Computed properties of Mg3WCu12 (P4/mmm)

This crystal was derived from Mg3WPt12 (P4/mmm) by replacing Pt by Cu.

Method
Structure relaxed by r2SCAN in the program VASP. Relaxed separately: the machine-learned potential SevenNet-l3i5.

Computing times, on virtual CPUs of a shared Intel Xeon server
Method | k-points | One run
r2SCAN (VASP) | 8×8×2 | 3.3 min on 12 CPUs
SevenNet-l3i5 | n/a | 1.4 s on 1 CPU
One run is the wall time to compute the 16-atom cell from scratch, at fixed geometry with those k-points, plus any analysis of its bands, orbitals and charges, which differs between methods.

The density of states is a broadened average over interpolated bands, and can be 20% or more from the value at the Fermi level itself.

Structure
The crystal is tetragonal (P4/mmm). Its primitive cell in POSCAR format:
Mg3WCu12
1.0
3.8164 0 0
0 3.8164 0
0 0 14.2385
Mg W Cu
3 1 12
Direct
0 0 0
0 0 0.2526
0 0 0.7474
0 0 0.5
0.5 0.5 0
0.5 0.5 0.5
0.5 0.5 0.252
0.5 0.5 0.748
0 0.5 0.1265
0 0.5 0.8735
0.5 0 0.1265
0.5 0 0.8735
0 0.5 0.3786
0 0.5 0.6214
0.5 0 0.3786
0.5 0 0.6214

Stability
At 0 K, SevenNet-l3i5 finds no imaginary vibration in a supercell of 64 atoms. In r2SCAN it is unstable against its elements.

Properties
Property | Method and value
Formation energy (eV/atom) | r2SCAN gives 0.127, SevenNet-l3i5 gives 0.074
Volume per atom (Å³) | r2SCAN gives 12.96, SevenNet-l3i5 gives 13.28
Bulk modulus (GPa) | SevenNet-l3i5 gives 128
Density of states within 0.4 eV of E_F (states/eV per atom) | r2SCAN gives 0.50

It has no band gap in r2SCAN, and the states at the Fermi level are mainly Cu d and W d. The force field EAM has no result, as it relaxes the crystal to another structure.